Relaxed structures: In2GaAlN4

In In2GaAlN4, one Ga atom in 4 was replaced by Si, Zn or Cd. All runs used one cell of 32 atoms, in which the atoms and the lattice relaxed.

In2GaAlN4 (I-4), relaxed in PBE (Quantum ESPRESSO):
{"group": "I-4", "cell": {"a": 4.778, "c": 9.366}, "sites": [["Al", "2d", 0, 0.5, 0.75], ["Ga", "2a", 0, 0, 0], ["In", "2b", 0, 0, 0.5], ["In", "2c", 0, 0.5, 0.25], ["N", "8g", 0.2087, 0.744, 0.8721]]}

Si substituting for Ga in In2GaAlN4 (I-4), 1 in 4, relaxed in PBE (Quantum ESPRESSO):
{"group": "I-4", "cell": {"a": 6.758, "c": 18.582}, "sites": [["Al", "8g", 0.2449, 0.2491, 0.8764], ["Ga", "2b", 0, 0, 0.5], ["Ga", "2c", 0, 0.5, 0.25], ["Ga", "2d", 0, 0.5, 0.75], ["In", "4e", 0, 0, 0.253], ["In", "4f", 0, 0.5, 0.5005], ["In", "8g", 0.2479, 0.751, 0.8756], ["N", "8g", 0.0235, 0.2654, 0.8135], ["N", "8g", 0.024, 0.767, 0.5635], ["N", "8g", 0.0249, 0.7886, 0.0579], ["N", "8g", 0.0256, 0.2732, 0.3171], ["Si", "2a", 0, 0, 0]]}

Zn substituting for Ga in In2GaAlN4 (I-4), 1 in 4, relaxed in PBE (Quantum ESPRESSO):
{"group": "I-4", "cell": {"a": 6.74, "c": 18.912}, "sites": [["Al", "8g", 0.2486, 0.249, 0.3744], ["Ga", "2b", 0, 0, 0.5], ["Ga", "2c", 0, 0.5, 0.25], ["Ga", "2d", 0, 0.5, 0.75], ["In", "4e", 0, 0, 0.2487], ["In", "4f", 0, 0.5, 0], ["In", "8g", 0.2494, 0.7501, 0.3749], ["N", "8g", 0.0232, 0.2654, 0.3127], ["N", "8g", 0.0234, 0.7614, 0.0665], ["N", "8g", 0.0235, 0.7677, 0.5639], ["N", "8g", 0.0235, 0.269, 0.8141], ["Zn", "2a", 0, 0, 0]]}

Cd substituting for Ga in In2GaAlN4 (I-4), 1 in 4, spin-polarized, relaxed in PBE (Quantum ESPRESSO):
{"group": "I-4", "cell": {"a": 6.769, "c": 19.089}, "sites": [["Al", "8g", 0.2452, 0.2463, 0.3726], ["Cd", "2a", 0, 0, 0], ["Ga", "2b", 0, 0, 0.5], ["Ga", "2c", 0, 0.5, 0.25], ["Ga", "2d", 0, 0.5, 0.75], ["In", "4e", 0, 0, 0.2458], ["In", "4f", 0, 0.5, 0.5006], ["In", "8g", 0.2447, 0.2455, 0.6272], ["N", "8g", 0.0217, 0.7438, 0.0723], ["N", "8g", 0.0234, 0.2713, 0.8148], ["N", "8g", 0.0235, 0.2614, 0.3103], ["N", "8g", 0.0247, 0.7684, 0.5639]]}
